Crystal record: BaSr2Nb2O8 (R3m)

BaSr2Nb2O8 was derived from Ba3Nb2O8 (R-3m) by replacing 66.7% of the Ba by Sr in an ordered pattern.

How was it computed?
We optimised the atoms and lattice with plane-wave r2SCAN in VASP, keeping the symmetry. We then ran the hybrid HSEsol (VASP) on the result. For comparison we relaxed it with PBEsol (VASP).

Computing times, on virtual CPUs of a shared Intel Xeon server
Method | k-points | One run
r2SCAN (VASP) | 5×5×5 | 4.3 min on 2 CPUs
PBEsol (VASP) | 5×5×5 | 5.1 min on 1 CPU
MS2 (VASP) | 5×5×5 | 11 min on 1 CPU
HSEsol (VASP) | 3×3×3 | 6.6 min on 12 CPUs
One run is the wall time to compute the 13-atom cell from scratch, at fixed geometry with those k-points, plus any analysis of its bands, orbitals and charges, which differs between methods.

A machine-learned potential finds that this structure, once disturbed, distorts and gains at least 13 meV per atom.

Where are the atoms?
The crystal is trigonal, R3m (No. 160, hexagonal axes), with a = 5.986 Å, c = 20.594 Å. Its sites are O 9b (0.1648, 0.3295, 0.1000), 9b (0.5032, 0.0065, 0.2351), 3a (0, 0, 0.3136), 3a (0, 0, 0.6841); Nb 3a (0, 0, 0.4027), 3a (0, 0, 0.5960); Sr 3a (0, 0, 0.9993), 3a (0, 0, 0.1953); Ba 3a (0, 0, 0.8037). Nb has 4 O at 1.81 to 1.86 Å.

What is known of its stability?
At 0 K, the machine-learned potential SevenNet-l3i5+D3(BJ) finds it unstable, with imaginary vibration at the zone centre (down to 122i cm⁻¹).

What does the calculation predict?
Property | r2SCAN | HSEsol | PBEsol
Band gap (eV) | 4.99 | 5.78 | 4.27
Formation energy (eV/atom) | −3.181 | n/a | −2.973
Volume per atom (Å³) | 16.39 | n/a | 16.05
Harmonic-mean electron mass (m_e) | 0.448 | n/a | 0.433
Harmonic-mean hole mass (m_e) | 2.58 | n/a | 2.51

In r2SCAN the gap is indirect; the valence edge is mainly O p; the conduction edge is mainly O s and Sr s.